Computed properties of W2Al3 (Fmmm)

The starting structure is that of Al (Im-3m), with 2/5 of the Al replaced by W in one ordered arrangement.

How was it computed?
We optimised the atoms and lattice with plane-wave PBE in VASP, keeping the symmetry. For comparison we relaxed it with the machine-learned potential PET-OMAD-S.

Computing times, on virtual CPUs of a shared server
Method | k-points | One run
PBE (VASP) | 15×15×15 | 4.2 min on 2 CPUs
SCAN (VASP) | 15×15×15 | 4.6 min on 12 CPUs
PET-OMAD-S | n/a | under 1 s on 1 CPU
One run is the wall time to compute the 5-atom cell from scratch, at fixed geometry with those k-points, plus any analysis of its bands, orbitals and charges, which differs between methods.

A machine-learned potential finds that this structure, once disturbed, distorts and gains at least 42 meV per atom. The density of states is a broadened average over interpolated bands, and can be 20% or more from the value at the Fermi level itself.

What does the calculation predict?
Formation energy (eV/atom): PBE gives 0.043, PET-OMAD-S gives 0.043
Volume per atom (Å³): PBE gives 15.63, PET-OMAD-S gives 15.23
Density of states at E_F (states/eV per atom): PBE gives 0.48
Highest phonon at Γ (cm⁻¹): PET-OMAD-S gives 349

It has no band gap in PBE, and the states at the Fermi level are mainly W d. The force field EAM has no result, as it relaxes the crystal to another structure.

What is known of its stability?
At 0 K, local-orbital PBE in the program CP2K finds it unstable, with imaginary vibration at the zone centre (down to 38i cm⁻¹). In PBE it is unstable against its elements.

Where are the atoms?
The crystal is orthorhombic, Fmmm (No. 69), with a = 3.339 Å, b = 4.354 Å, c = 21.495 Å. Its sites are Al 8i (0, 0, 0.1973), 4a (0, 0, 0); W 8i (0, 0, 0.4009).